Relaxed structures: Sr2ZnPBi

In Sr2ZnPBi at 4 GPa, every Bi atom was replaced by As or Sb. Each began in the structure of Sr2ZnPBi, and the atoms and the lattice relaxed at 4 GPa within its symmetry.

Sr2ZnPBi (Cmc21), at 4 GPa, relaxed in PBEsol+D3 (SIESTA):
{"group": "Cmc2_1", "cell": {"a": 4.317, "b": 15.546, "c": 7.573}, "sites": [["Bi", "4a", 0, 0.4072, 0.2727], ["P", "4a", 0, 0.1553, 0.2435], ["Sr", "4a", 0, 0.0225, 0.4971], ["Sr", "4a", 0, 0.2409, 0.9093], ["Zn", "4a", 0, 0.408, 0.6615]]}

Sr2ZnPAs (Cmc21), at 4 GPa, relaxed in r2SCAN (VASP):
{"group": "Cmc2_1", "cell": {"a": 4.186, "b": 15.824, "c": 7.396}, "sites": [["As", "4a", 0, 0.4352, 0.3114], ["P", "4a", 0, 0.1652, 0.2396], ["Sr", "4a", 0, 0.0359, 0.5164], ["Sr", "4a", 0, 0.2108, 0.8531], ["Zn", "4a", 0, 0.4053, 0.6635]]}

Sr2ZnPAs (Cmc21), at 4 GPa, relaxed in PBEsol (VASP):
{"group": "Cmc2_1", "cell": {"a": 4.154, "b": 15.595, "c": 7.324}, "sites": [["As", "4a", 0, 0.4348, 0.3108], ["P", "4a", 0, 0.1658, 0.239], ["Sr", "4a", 0, 0.0362, 0.516], ["Sr", "4a", 0, 0.2115, 0.8535], ["Zn", "4a", 0, 0.4061, 0.6649]]}

Sr2ZnPSb (Cmc21), at 4 GPa, relaxed in r2SCAN (VASP):
{"group": "Cmc2_1", "cell": {"a": 4.32, "b": 15.905, "c": 7.703}, "sites": [["P", "4a", 0, 0.1596, 0.237], ["Sb", "4a", 0, 0.4225, 0.2969], ["Sr", "4a", 0, 0.0332, 0.5063], ["Sr", "4a", 0, 0.2275, 0.8807], ["Zn", "4a", 0, 0.4078, 0.6632]]}

Sr2ZnPSb (Cmc21), at 4 GPa, relaxed in PBEsol (VASP):
{"group": "Cmc2_1", "cell": {"a": 4.284, "b": 15.661, "c": 7.604}, "sites": [["P", "4a", 0, 0.1598, 0.2374], ["Sb", "4a", 0, 0.4208, 0.295], ["Sr", "4a", 0, 0.0324, 0.5057], ["Sr", "4a", 0, 0.2291, 0.8829], ["Zn", "4a", 0, 0.4081, 0.663]]}

Sr2ZnPSb (Cmc21), at 4 GPa, relaxed in PBEsol+D3 (SIESTA):
{"group": "Cmc2_1", "cell": {"a": 4.287, "b": 15.563, "c": 7.538}, "sites": [["P", "4a", 0, 0.1598, 0.24], ["Sb", "4a", 0, 0.4189, 0.291], ["Sr", "4a", 0, 0.0308, 0.5047], ["Sr", "4a", 0, 0.2299, 0.8857], ["Zn", "4a", 0, 0.4084, 0.6627]]}
